Relaxed structures: Ni2GeSi

Biaxial strain was applied to Ni2GeSi in the (001) plane. Positive strain is tensile. Indices refer to the conventional cell of the ordered crystal (Pmn21). The atoms and the rest of the lattice relaxed, so that the only stress is the imposed one.

Ni2GeSi (Pmn21), +1% biaxial strain in the (001) plane, relaxed in PBEsol (VASP):
{"group": "Pmn2_1", "cell": {"a": 3.396, "b": 5.31, "c": 5.585}, "sites": [["Ge", "2a", 0, 0.9354, 0.413], ["Ni", "2a", 0, 0.2704, 0.6864], ["Ni", "2a", 0, 0.7459, 0.8127], ["Si", "2a", 0, 0.4336, 0.0879]]}

Ni2GeSi (Pmn21), +2% biaxial strain in the (001) plane, relaxed in PBEsol (VASP):
{"group": "Pmn2_1", "cell": {"a": 3.43, "b": 5.362, "c": 5.524}, "sites": [["Ge", "2a", 0, 0.9361, 0.4106], ["Ni", "2a", 0, 0.2713, 0.6858], ["Ni", "2a", 0, 0.7452, 0.8134], ["Si", "2a", 0, 0.4335, 0.0902]]}

Ni2GeSi (Pmn21), +3% biaxial strain in the (001) plane, relaxed in PBEsol (VASP):
{"group": "Pmn2_1", "cell": {"a": 3.463, "b": 5.415, "c": 5.447}, "sites": [["Ge", "2a", 0, 0.9372, 0.4075], ["Ni", "2a", 0, 0.2726, 0.6852], ["Ni", "2a", 0, 0.7443, 0.8142], ["Si", "2a", 0, 0.4332, 0.0932]]}

Ni2GeSi (Pmn21), +3% biaxial strain in the (001) plane, other dimensions held, relaxed in PBEsol (VASP):
{"group": "Pmn2_1", "cell": {"a": 3.463, "b": 5.415, "c": 5.642}, "sites": [["Ge", "2a", 0, 0.9382, 0.4126], ["Ni", "2a", 0, 0.2697, 0.6881], ["Ni", "2a", 0, 0.7426, 0.8109], ["Si", "2a", 0, 0.4359, 0.0884]]}
